Relaxed structures: GaN

In GaN, a fraction x of the N atoms was replaced by As. Every composition used one cell of 12 atoms with 6 of these sites, and the atoms and the lattice relaxed.

GaN (P63mc), relaxed in r2SCAN (VASP):
{"group": "P6_3mc", "cell": {"a": 3.189, "c": 5.195}, "sites": [["Ga", "2b", "1/3", "2/3", 0.0001], ["N", "2b", "1/3", "2/3", 0.3767]]}

GaN (P63mc), relaxed in LDA (GPAW):
{"group": "P6_3mc", "cell": {"a": 3.196, "c": 5.2}, "sites": [["Ga", "2b", "1/3", "2/3", 0], ["N", "2b", "1/3", "2/3", 0.6232]]}

Ga6AsN5 (P31m), relaxed in r2SCAN (VASP):
{"group": "P31m", "cell": {"a": 5.756, "c": 5.406}, "sites": [["As", "1a", 0, 0, 0.3731], ["Ga", "1a", 0, 0, 0.9357], ["Ga", "2b", "1/3", "2/3", 0.0104], ["Ga", "3c", 0, 0.6164, 0.5145], ["N", "2b", "1/3", "2/3", 0.3779], ["N", "3c", 0, 0.6488, 0.8773]]}

Ga3As2N (Cmc21), relaxed in r2SCAN (VASP):
{"group": "Cmc2_1", "cell": {"a": 11.199, "b": 6.41, "c": 6.075}, "sites": [["As", "8b", 0.1597, 0.1691, 0.8753], ["Ga", "4a", 0, 0.374, 0.0472], ["Ga", "8b", 0.1427, 0.1994, 0.4765], ["N", "4a", 0, 0.3565, 0.3796]]}

Ga3As2N (Cmc21), relaxed in LDA (GPAW):
{"group": "Cmc2_1", "cell": {"a": 11.138, "b": 6.384, "c": 6.039}, "sites": [["As", "8b", 0.1595, 0.168, 0.8756], ["Ga", "4a", 0, 0.373, 0.0473], ["Ga", "8b", 0.1431, 0.2001, 0.4764], ["N", "4a", 0, 0.3581, 0.3792]]}

Ga6As5N (P31m), relaxed in r2SCAN (VASP):
{"group": "P31m", "cell": {"a": 6.68, "c": 6.339}, "sites": [["As", "2b", "1/3", "2/3", 0.125], ["As", "3c", 0, 0.6841, 0.6248], ["Ga", "1a", 0, 0, 0.4363], ["Ga", "2b", "1/3", "2/3", 0.5097], ["Ga", "3c", 0, 0.716, 0.0128], ["N", "1a", 0, 0, 0.1207]]}

GaAs (P63mc), relaxed in r2SCAN (VASP):
{"group": "P6_3mc", "cell": {"a": 3.995, "c": 6.591}, "sites": [["As", "2b", "1/3", "2/3", 0.3753], ["Ga", "2b", "1/3", "2/3", 0.0015]]}
